Relaxed structures: InBiCl6

In InBiCl6, every In atom was replaced by Al, Ga or Tl. Each began in the structure of InBiCl6, and the atoms and the lattice relaxed within its symmetry.

InBiCl6 (P312), relaxed in HSE06+D3 (VASP):
{"group": "P312", "cell": {"a": 6.743, "c": 6.195}, "sites": [["Bi", "1f", "2/3", "1/3", 0.5], ["Cl", "6l", 0.0215, 0.3655, 0.2636], ["In", "1d", "1/3", "2/3", 0.5]]}

InBiCl6 (P312), relaxed in vdW-DF (SIESTA):
{"group": "P312", "cell": {"a": 6.787, "c": 6.025}, "sites": [["Bi", "1b", 0, 0, 0.5], ["Cl", "6l", 0.3536, 0.0158, 0.2496], ["In", "1f", "2/3", "1/3", 0.5]]}

AlBiCl6 (P312), relaxed in rVV10 (our DFT code):
{"group": "P312", "cell": {"a": 6.56, "c": 5.905}, "sites": [["Al", "1b", 0, 0, 0.5], ["Bi", "1d", "1/3", "2/3", 0.5], ["Cl", "6l", 0.2932, 0.0054, 0.2625]]}

AlBiCl6 (P312), relaxed in r2SCAN+D3(BJ) (our DFT code):
{"group": "P312", "cell": {"a": 6.511, "c": 5.979}, "sites": [["Al", "1d", "1/3", "2/3", 0.5], ["Bi", "1f", "2/3", "1/3", 0.5], ["Cl", "6l", 0.0448, 0.3761, 0.2684]]}

AlBiCl6 (P312), relaxed in vdW-DF (SIESTA):
{"group": "P312", "cell": {"a": 6.598, "c": 5.954}, "sites": [["Al", "1d", "1/3", "2/3", 0.5], ["Bi", "1f", "2/3", "1/3", 0.5], ["Cl", "6l", 0.0448, 0.3683, 0.2611]]}

GaBiCl6 (P312), relaxed in rVV10 (our DFT code):
{"group": "P312", "cell": {"a": 6.585, "c": 5.929}, "sites": [["Bi", "1b", 0, 0, 0.5], ["Cl", "6l", 0.3724, 0.0336, 0.2581], ["Ga", "1f", "2/3", "1/3", 0.5]]}

GaBiCl6 (P312), relaxed in r2SCAN+D3(BJ) (our DFT code):
{"group": "P312", "cell": {"a": 6.534, "c": 6.009}, "sites": [["Bi", "1e", "2/3", "1/3", 0], ["Cl", "6l", 0.0401, 0.3719, 0.7656], ["Ga", "1c", "1/3", "2/3", 0]]}

GaBiCl6 (P312), relaxed in vdW-DF (SIESTA):
{"group": "P312", "cell": {"a": 6.629, "c": 5.996}, "sites": [["Bi", "1b", 0, 0, 0.5], ["Cl", "6l", 0.3712, 0.0284, 0.2572], ["Ga", "1f", "2/3", "1/3", 0.5]]}

TlBiCl6 (P312), relaxed in rVV10 (our DFT code):
{"group": "P312", "cell": {"a": 6.798, "c": 5.927}, "sites": [["Bi", "1a", 0, 0, 0], ["Cl", "6l", 0.3446, 0.0115, 0.7431], ["Tl", "1e", "2/3", "1/3", 0]]}

TlBiCl6 (P312), relaxed in r2SCAN+D3(BJ) (our DFT code):
{"group": "P312", "cell": {"a": 6.759, "c": 6.064}, "sites": [["Bi", "1c", "1/3", "2/3", 0], ["Cl", "6l", 0.0069, 0.32, 0.7526], ["Tl", "1a", 0, 0, 0]]}

TlBiCl6 (P312), relaxed in vdW-DF (SIESTA):
{"group": "P312", "cell": {"a": 6.861, "c": 6.033}, "sites": [["Bi", "1b", 0, 0, 0.5], ["Cl", "6l", 0.3426, 0.0056, 0.2443], ["Tl", "1f", "2/3", "1/3", 0.5]]}

TlBiCl6 (P312), held on the lattice of InBiCl6, relaxed in HSE06+D3 (VASP):
{"group": "P312", "cell": {"a": 6.744, "c": 6.201}, "sites": [["Bi", "1b", 0, 0, 0.5], ["Cl", "6l", 0.3471, 0.0232, 0.2584], ["Tl", "1f", "2/3", "1/3", 0.5]]}

TlBiCl6 (P312), held on the lattice of InBiCl6, relaxed in rVV10 (our DFT code):
{"group": "P312", "cell": {"a": 6.738, "c": 5.939}, "sites": [["Bi", "1c", "1/3", "2/3", 0], ["Cl", "6l", 0.3248, 0.0028, 0.7421], ["Tl", "1a", 0, 0, 0]]}

TlBiCl6 (P312), held on the lattice of InBiCl6, relaxed in r2SCAN+D3(BJ) (our DFT code):
{"group": "P312", "cell": {"a": 6.695, "c": 6.05}, "sites": [["Bi", "1b", 0, 0, 0.5], ["Cl", "6l", 0.3466, 0.0166, 0.2508], ["Tl", "1f", "2/3", "1/3", 0.5]]}

TlBiCl6 (P312), held on the lattice of InBiCl6, relaxed in vdW-DF (SIESTA):
{"group": "P312", "cell": {"a": 6.787, "c": 6.025}, "sites": [["Bi", "1b", 0, 0, 0.5], ["Cl", "6l", 0.3427, 0.0029, 0.2423], ["Tl", "1f", "2/3", "1/3", 0.5]]}
